Relaxed structures: PtNiGe2

Biaxial strain was applied to PtNiGe2 in the (001) plane. Positive strain is tensile. Indices refer to the conventional cell of the ordered crystal (Pmn21). The atoms and the rest of the lattice relaxed, so that the only stress is the imposed one.

PtNiGe2 (Pmn21), relaxed in WC (SIESTA):
{"group": "Pmn2_1", "cell": {"a": 3.634, "b": 5.532, "c": 5.956}, "sites": [["Ge", "2a", 0, 0.4417, 0.0925], ["Ge", "2a", 0, 0.9259, 0.405], ["Ni", "2a", 0, 0.2518, 0.6893], ["Pt", "2a", 0, 0.7601, 0.8133]]}

PtNiGe2 (Pmn21), -1% biaxial strain in the (001) plane, relaxed in r2SCAN (VASP):
{"group": "Pmn2_1", "cell": {"a": 3.582, "b": 5.457, "c": 6.087}, "sites": [["Ge", "2a", 0, 0.4448, 0.0872], ["Ge", "2a", 0, 0.9294, 0.412], ["Ni", "2a", 0, 0.2495, 0.6936], ["Pt", "2a", 0, 0.7559, 0.8072]]}

PtNiGe2 (Pmn21), -1% biaxial strain in the (001) plane, relaxed in PBEsol (VASP):
{"group": "Pmn2_1", "cell": {"a": 3.579, "b": 5.443, "c": 6.02}, "sites": [["Ge", "2a", 0, 0.4426, 0.0895], ["Ge", "2a", 0, 0.9263, 0.4096], ["Ni", "2a", 0, 0.2515, 0.6902], ["Pt", "2a", 0, 0.7584, 0.8107]]}

PtNiGe2 (Pmn21), -1% biaxial strain in the (001) plane, relaxed in WC (SIESTA):
{"group": "Pmn2_1", "cell": {"a": 3.596, "b": 5.478, "c": 6.035}, "sites": [["Ge", "2a", 0, 0.4432, 0.0912], ["Ge", "2a", 0, 0.925, 0.4075], ["Ni", "2a", 0, 0.2512, 0.6893], ["Pt", "2a", 0, 0.7594, 0.812]]}

PtNiGe2 (Pmn21), -0.5% biaxial strain in the (001) plane, relaxed in r2SCAN (VASP):
{"group": "Pmn2_1", "cell": {"a": 3.6, "b": 5.484, "c": 6.048}, "sites": [["Ge", "2a", 0, 0.443, 0.0876], ["Ge", "2a", 0, 0.93, 0.4108], ["Ni", "2a", 0, 0.2495, 0.6935], ["Pt", "2a", 0, 0.7558, 0.8082]]}

PtNiGe2 (Pmn21), -0.5% biaxial strain in the (001) plane, relaxed in PBEsol (VASP):
{"group": "Pmn2_1", "cell": {"a": 3.597, "b": 5.471, "c": 5.981}, "sites": [["Ge", "2a", 0, 0.4415, 0.09], ["Ge", "2a", 0, 0.9269, 0.4083], ["Ni", "2a", 0, 0.2516, 0.6901], ["Pt", "2a", 0, 0.7585, 0.8115]]}

PtNiGe2 (Pmn21), -0.5% biaxial strain in the (001) plane, relaxed in WC (SIESTA):
{"group": "Pmn2_1", "cell": {"a": 3.614, "b": 5.505, "c": 5.995}, "sites": [["Ge", "2a", 0, 0.442, 0.0912], ["Ge", "2a", 0, 0.9258, 0.4064], ["Ni", "2a", 0, 0.2517, 0.6897], ["Pt", "2a", 0, 0.7597, 0.8127]]}

PtNiGe2 (Pmn21), +0.5% biaxial strain in the (001) plane, relaxed in r2SCAN (VASP):
{"group": "Pmn2_1", "cell": {"a": 3.637, "b": 5.539, "c": 5.975}, "sites": [["Ge", "2a", 0, 0.4407, 0.0885], ["Ge", "2a", 0, 0.931, 0.4086], ["Ni", "2a", 0, 0.2489, 0.6932], ["Pt", "2a", 0, 0.7556, 0.8096]]}

PtNiGe2 (Pmn21), +0.5% biaxial strain in the (001) plane, relaxed in PBEsol (VASP):
{"group": "Pmn2_1", "cell": {"a": 3.633, "b": 5.526, "c": 5.904}, "sites": [["Ge", "2a", 0, 0.4392, 0.091], ["Ge", "2a", 0, 0.9281, 0.4059], ["Ni", "2a", 0, 0.2515, 0.6902], ["Pt", "2a", 0, 0.7586, 0.8129]]}

PtNiGe2 (Pmn21), +0.5% biaxial strain in the (001) plane, relaxed in WC (SIESTA):
{"group": "Pmn2_1", "cell": {"a": 3.651, "b": 5.561, "c": 5.918}, "sites": [["Ge", "2a", 0, 0.4409, 0.0931], ["Ge", "2a", 0, 0.9261, 0.4037], ["Ni", "2a", 0, 0.2516, 0.6891], ["Pt", "2a", 0, 0.7604, 0.8142]]}

PtNiGe2 (Pmn21), +1% biaxial strain in the (001) plane, relaxed in r2SCAN (VASP):
{"group": "Pmn2_1", "cell": {"a": 3.655, "b": 5.567, "c": 5.941}, "sites": [["Ge", "2a", 0, 0.4394, 0.0887], ["Ge", "2a", 0, 0.9317, 0.4077], ["Ni", "2a", 0, 0.2485, 0.6933], ["Pt", "2a", 0, 0.7554, 0.8103]]}

PtNiGe2 (Pmn21), +1% biaxial strain in the (001) plane, relaxed in PBEsol (VASP):
{"group": "Pmn2_1", "cell": {"a": 3.651, "b": 5.553, "c": 5.867}, "sites": [["Ge", "2a", 0, 0.4382, 0.0915], ["Ge", "2a", 0, 0.9287, 0.4046], ["Ni", "2a", 0, 0.2513, 0.6903], ["Pt", "2a", 0, 0.7586, 0.8136]]}

PtNiGe2 (Pmn21), +1% biaxial strain in the (001) plane, relaxed in WC (SIESTA):
{"group": "Pmn2_1", "cell": {"a": 3.669, "b": 5.588, "c": 5.888}, "sites": [["Ge", "2a", 0, 0.4401, 0.0935], ["Ge", "2a", 0, 0.9271, 0.4026], ["Ni", "2a", 0, 0.2509, 0.6894], ["Pt", "2a", 0, 0.76, 0.8145]]}

PtNiGe2 (Pmn21), +1% biaxial strain in the (001) plane, other dimensions held, relaxed in r2SCAN (VASP):
{"group": "Pmn2_1", "cell": {"a": 3.655, "b": 5.567, "c": 6.01}, "sites": [["Ge", "2a", 0, 0.4418, 0.0886], ["Ge", "2a", 0, 0.9329, 0.4089], ["Ni", "2a", 0, 0.2477, 0.6941], ["Pt", "2a", 0, 0.7543, 0.8084]]}

PtNiGe2 (Pmn21), +1% biaxial strain in the (001) plane, other dimensions held, relaxed in PBEsol (VASP):
{"group": "Pmn2_1", "cell": {"a": 3.651, "b": 5.553, "c": 5.941}, "sites": [["Ge", "2a", 0, 0.4405, 0.0911], ["Ge", "2a", 0, 0.9298, 0.4062], ["Ni", "2a", 0, 0.2503, 0.691], ["Pt", "2a", 0, 0.7574, 0.8117]]}

PtNiGe2 (Pmn21), +1% biaxial strain in the (001) plane, other dimensions held, relaxed in WC (SIESTA):
{"group": "Pmn2_1", "cell": {"a": 3.669, "b": 5.588, "c": 5.957}, "sites": [["Ge", "2a", 0, 0.4428, 0.0935], ["Ge", "2a", 0, 0.928, 0.4043], ["Ni", "2a", 0, 0.2506, 0.6895], ["Pt", "2a", 0, 0.7592, 0.8127]]}
